Relaxed structures: AgCu2AsS4

In AgCu2AsS4, every Cu atom was replaced by Na, In or Au. Each began in the structure of AgCu2AsS4, and the atoms and the lattice relaxed within its symmetry.

AgCu2AsS4 (Pmn21), relaxed in r2SCAN (VASP):
{"group": "Pmn2_1", "cell": {"a": 7.722, "b": 6.433, "c": 6.262}, "sites": [["Ag", "2a", 0, 0.8467, 0.0053], ["As", "2a", 0, 0.1807, 0.4965], ["Cu", "4b", 0.2491, 0.6731, 0.5011], ["S", "2a", 0, 0.2126, 0.8514], ["S", "2a", 0, 0.845, 0.406], ["S", "4b", 0.2311, 0.3425, 0.3651]]}

AgCu2AsS4 (Pmn21), relaxed in PBEsol (GPAW):
{"group": "Pmn2_1", "cell": {"a": 7.638, "b": 6.421, "c": 6.226}, "sites": [["Ag", "2a", 0, 0.8488, 0.0034], ["As", "2a", 0, 0.1779, 0.4959], ["Cu", "4b", 0.2488, 0.6717, 0.5024], ["S", "2a", 0, 0.2093, 0.8567], ["S", "2a", 0, 0.8392, 0.4], ["S", "4b", 0.2362, 0.3437, 0.3654]]}

AgNa2AsS4 (Pmn21), relaxed in PBEsol (GPAW):
{"group": "Pmn2_1", "cell": {"a": 7.772, "b": 7.463, "c": 6.731}, "sites": [["Ag", "2a", 0, 0.8249, 0.97], ["As", "2a", 0, 0.1827, 0.499], ["Na", "4b", 0.2373, 0.7103, 0.5149], ["S", "2a", 0, 0.1329, 0.8181], ["S", "2a", 0, 0.9302, 0.3363], ["S", "4b", 0.2282, 0.3447, 0.4192]]}

AgIn2AsS4 (Pmn21), unstable to distortion according to a learned potential, relaxed in PBEsol (GPAW):
{"group": "Pmn2_1", "cell": {"a": 8.306, "b": 8.43, "c": 5.341}, "sites": [["Ag", "2a", 0, 0.6964, 0.9402], ["As", "2a", 0, 0.0927, 0.4682], ["In", "4b", 0.2301, 0.3392, 0.9376], ["S", "2a", 0, 0.1327, 0.8983], ["S", "2a", 0, 0.8186, 0.445], ["S", "4b", 0.2152, 0.3635, 0.4323]]}

AgAu2AsS4 (Pmn21), unstable to distortion according to a learned potential, relaxed in PBEsol (GPAW):
{"group": "Pmn2_1", "cell": {"a": 7.687, "b": 6.955, "c": 6.424}, "sites": [["Ag", "2a", 0, 0.8502, 0.9263], ["As", "2a", 0, 0.1926, 0.5], ["Au", "4b", 0.2014, 0.7345, 0.5497], ["S", "2a", 0, 0.2052, 0.8451], ["S", "2a", 0, 0.902, 0.3295], ["S", "4b", 0.2322, 0.3609, 0.3957]]}

AgNa2AsS4 (Pmn21), held on the lattice of AgCu2AsS4, relaxed in r2SCAN (VASP):
{"group": "Pmn2_1", "cell": {"a": 7.724, "b": 6.43, "c": 6.262}, "sites": [["Ag", "2a", 0, 0.6291, 0.0482], ["As", "2a", 0, 0.2461, 0.4775], ["Na", "4b", 0.2243, 0.8321, 0.5672], ["S", "2a", 0, 0.1236, 0.7955], ["S", "2a", 0, 0.9709, 0.2699], ["S", "4b", 0.2153, 0.4379, 0.383]]}

AgNa2AsS4 (Pmn21), held on the lattice of AgCu2AsS4, relaxed in PBEsol (GPAW):
{"group": "Pmn2_1", "cell": {"a": 7.64, "b": 6.42, "c": 6.225}, "sites": [["Ag", "2a", 0, 0.6261, 0.0571], ["As", "2a", 0, 0.2484, 0.4765], ["Na", "4b", 0.219, 0.8327, 0.5687], ["S", "2a", 0, 0.1254, 0.8001], ["S", "2a", 0, 0.9715, 0.2608], ["S", "4b", 0.2192, 0.4429, 0.3798]]}
